Relaxed structures: Sc2InAlO6

The Al and Sc atoms of Sc2InAlO6 were arranged in different patterns on the sites that they share. All patterns used one cell of 20 atoms with 6 of these sites, and the atoms and the lattice relaxed.

Sc2InAlO6 (R3), R3 order with 46% unlike pairs, relaxed in LDA (VASP):
{"group": "R3", "cell": {"a": 5.206, "c": 13.674}, "sites": [["Al", "3a", 0, 0, 0.6495], ["In", "3a", 0, 0, 0.3612], ["O", "9b", 0.0002, 0.369, 0.9152], ["O", "9b", 0.0242, 0.7302, 0.745], ["Sc", "3a", 0, 0, 0.1462], ["Sc", "3a", 0, 0, 0.8622]]}

Sc2InAlO6 (R3), R3 order with 100% unlike pairs, relaxed in LDA (VASP):
{"group": "R3", "cell": {"a": 5.193, "c": 13.848}, "sites": [["Al", "3a", 0, 0, 0.8493], ["In", "3a", 0, 0, 0.3591], ["O", "9b", 0.0046, 0.7199, 0.755], ["O", "9b", 0.0304, 0.3356, 0.9138], ["Sc", "3a", 0, 0, 0.146], ["Sc", "3a", 0, 0, 0.6392]]}

Sc2InAlO6 (R3), R3 order with 54% unlike pairs, relaxed in LDA (VASP):
{"group": "R3", "cell": {"a": 5.197, "c": 27.671}, "sites": [["Al", "3a", 0, 0, 0.5759], ["Al", "3a", 0, 0, 0.675], ["In", "3a", 0, 0, 0.3197], ["In", "3a", 0, 0, 0.8207], ["O", "9b", 0.0011, 0.6357, 0.0405], ["O", "9b", 0.0142, 0.283, 0.6254], ["O", "9b", 0.0152, 0.2979, 0.1247], ["O", "9b", 0.0276, 0.6909, 0.5448], ["Sc", "3a", 0, 0, 0.0693], ["Sc", "3a", 0, 0, 0.18], ["Sc", "3a", 0, 0, 0.426], ["Sc", "3a", 0, 0, 0.9273]]}

Sc2InAlO6 (R3), R3 order with 23% unlike pairs, relaxed in LDA (VASP):
{"group": "R3", "cell": {"a": 5.168, "c": 28.083}, "sites": [["Al", "3a", 0, 0, 0.5757], ["Al", "3a", 0, 0, 0.9237], ["In", "3a", 0, 0, 0.3162], ["In", "3a", 0, 0, 0.8225], ["O", "9b", 0.003, 0.6983, 0.3746], ["O", "9b", 0.0166, 0.3002, 0.1265], ["O", "9b", 0.0189, 0.3872, 0.2875], ["O", "9b", 0.0371, 0.6858, 0.5465], ["Sc", "3a", 0, 0, 0.0725], ["Sc", "3a", 0, 0, 0.1817], ["Sc", "3a", 0, 0, 0.4264], ["Sc", "3a", 0, 0, 0.6761]]}
